Relaxed structures: Ta2NbSi6

Biaxial strain was applied to Ta2NbSi6 in the (001) plane. Positive strain is tensile. Indices refer to the conventional cell of the ordered crystal (C222). On the hexagonal axes of the simpler crystal in which Nb and Ta aren't told apart, (001) is of the type {0001}. The atoms and the rest of the lattice relaxed, so that the only stress is the imposed one.

Ta2NbSi6 (C222), -3% biaxial strain in the (001) plane, relaxed in r2SCAN (VASP):
{"group": "C222", "cell": {"a": 4.642, "b": 8.041, "c": 6.642}, "sites": [["Nb", "2c", 0, 0.5, 0.5], ["Si", "4h", 0, 0.16, 0.5], ["Si", "8l", 0.2399, 0.0794, 0.1676], ["Ta", "4k", 0.25, 0.25, 0.8352]]}

Ta2NbSi6 (C222), -3% biaxial strain in the (001) plane, relaxed in PBEsol (Quantum ESPRESSO):
{"group": "C222", "cell": {"a": 4.619, "b": 8.004, "c": 6.641}, "sites": [["Nb", "2c", 0, 0.5, 0.5], ["Si", "4h", 0, 0.1609, 0.5], ["Si", "8l", 0.2413, 0.0799, 0.1676], ["Ta", "4k", 0.25, 0.25, 0.835]]}

Ta2NbSi6 (C222), -1.5% biaxial strain in the (001) plane, relaxed in r2SCAN (VASP):
{"group": "C222", "cell": {"a": 4.714, "b": 8.166, "c": 6.597}, "sites": [["Nb", "2c", 0, 0.5, 0.5], ["Si", "4h", 0, 0.1591, 0.5], ["Si", "8l", 0.2387, 0.0791, 0.1673], ["Ta", "4k", 0.25, 0.25, 0.8347]]}

Ta2NbSi6 (C222), -1.5% biaxial strain in the (001) plane, relaxed in PBEsol (Quantum ESPRESSO):
{"group": "C222", "cell": {"a": 4.691, "b": 8.127, "c": 6.592}, "sites": [["Nb", "2c", 0, 0.5, 0.5], ["Si", "4h", 0, 0.1601, 0.5], ["Si", "8l", 0.2402, 0.0795, 0.1674], ["Ta", "4k", 0.25, 0.25, 0.8348]]}

Ta2NbSi6 (C222), +1.5% biaxial strain in the (001) plane, relaxed in r2SCAN (VASP):
{"group": "C222", "cell": {"a": 4.857, "b": 8.414, "c": 6.531}, "sites": [["Nb", "2c", 0, 0.5, 0.5], ["Si", "4h", 0, 0.1579, 0.5], ["Si", "8l", 0.237, 0.0785, 0.1669], ["Ta", "4k", 0.25, 0.25, 0.8344]]}

Ta2NbSi6 (C222), +1.5% biaxial strain in the (001) plane, relaxed in PBEsol (Quantum ESPRESSO):
{"group": "C222", "cell": {"a": 4.834, "b": 8.375, "c": 6.524}, "sites": [["Nb", "2c", 0, 0.5, 0.5], ["Si", "4h", 0, 0.1591, 0.5], ["Si", "8l", 0.2386, 0.079, 0.1671], ["Ta", "4k", 0.25, 0.25, 0.8345]]}

Ta2NbSi6 (C222), +3% biaxial strain in the (001) plane, relaxed in r2SCAN (VASP):
{"group": "C222", "cell": {"a": 4.929, "b": 8.539, "c": 6.501}, "sites": [["Nb", "2c", 0, 0.5, 0.5], ["Si", "4h", 0, 0.1574, 0.5], ["Si", "8l", 0.2363, 0.0782, 0.1668], ["Ta", "4k", 0.25, 0.25, 0.8344]]}

Ta2NbSi6 (C222), +3% biaxial strain in the (001) plane, relaxed in PBEsol (Quantum ESPRESSO):
{"group": "C222", "cell": {"a": 4.905, "b": 8.499, "c": 6.493}, "sites": [["Nb", "2c", 0, 0.5, 0.5], ["Si", "4h", 0, 0.1587, 0.5], ["Si", "8l", 0.2381, 0.0788, 0.167], ["Ta", "4k", 0.25, 0.25, 0.8344]]}

Ta2NbSi6 (C222), +3% biaxial strain in the (001) plane, other dimensions held, relaxed in r2SCAN (VASP):
{"group": "C222", "cell": {"a": 4.929, "b": 8.539, "c": 6.563}, "sites": [["Nb", "2c", 0, 0.5, 0.5], ["Si", "4h", 0, 0.1577, 0.5], ["Si", "8l", 0.2367, 0.0783, 0.1668], ["Ta", "4k", 0.25, 0.25, 0.8344]]}

Ta2NbSi6 (C222), +3% biaxial strain in the (001) plane, other dimensions held, relaxed in PBEsol (Quantum ESPRESSO):
{"group": "C222", "cell": {"a": 4.905, "b": 8.499, "c": 6.556}, "sites": [["Nb", "2c", 0, 0.5, 0.5], ["Si", "4h", 0, 0.1589, 0.5], ["Si", "8l", 0.2385, 0.0789, 0.167], ["Ta", "4k", 0.25, 0.25, 0.8345]]}
